Crystal record: Hg2Ca2AsSb (P4mm)

This crystal was modelled from Na2Ca2AsSb (P4mm; itself made from RbCaAs by substitution) by replacing Na by Hg.

The geometry is from PBE (VASP, 520 eV cutoff) under symmetry constraints. Values from the machine-learned potential PET-OMat-S follow a separate relaxation.

Computing times, on virtual CPUs of a shared server
Method | k-points | One run
PBE (VASP) | 7×7×5 | not given
rSCAN (GPAW) | 7×7×5 | 2.5 min on 8 CPUs
PET-OMat-S | n/a | under 1 s on 1 CPU
One run is the wall time to compute the 6-atom cell from scratch, at fixed geometry with those k-points, plus any analysis of its bands, orbitals and charges, which differs between methods.

The cell's proportions changed by 40% as it relaxed. A machine-learned potential finds that this structure, once disturbed, distorts and gains at least 10 meV per atom. The density of states is a broadened average over interpolated bands, and can be 20% or more from the value at the Fermi level itself.

Formation energy (eV/atom): PBE gives −0.539, PET-OMat-S gives −0.534
Volume per atom (Å³): PBE gives 31.86, PET-OMat-S gives 31.51
Bulk modulus (GPa): PET-OMat-S gives 29
Density of states at E_F (states/eV per atom): PBE gives 0.18
Highest phonon at Γ (cm⁻¹): PBE gives 200, PET-OMat-S gives 197

It has no band gap in PBE. Local-orbital PBE+D3 in the program CP2K has no result, as it failed a test of convergence.

At 0 K, PBE finds no imaginary vibration at the zone centre, though PET-OMat-S finds it unstable, with imaginary vibration in a supercell of 48 atoms (down to 82i cm⁻¹).

Tetragonal, P4mm (No. 99), with a = 5.676 Å, c = 5.934 Å
Hg 1a (0, 0, 0.323), 1b (1/2, 1/2, 0.651)
Ca 2c (0, 1/2, 0.022)
As 1b (1/2, 1/2, 0.187)
Sb 1a (0, 0, 0.794)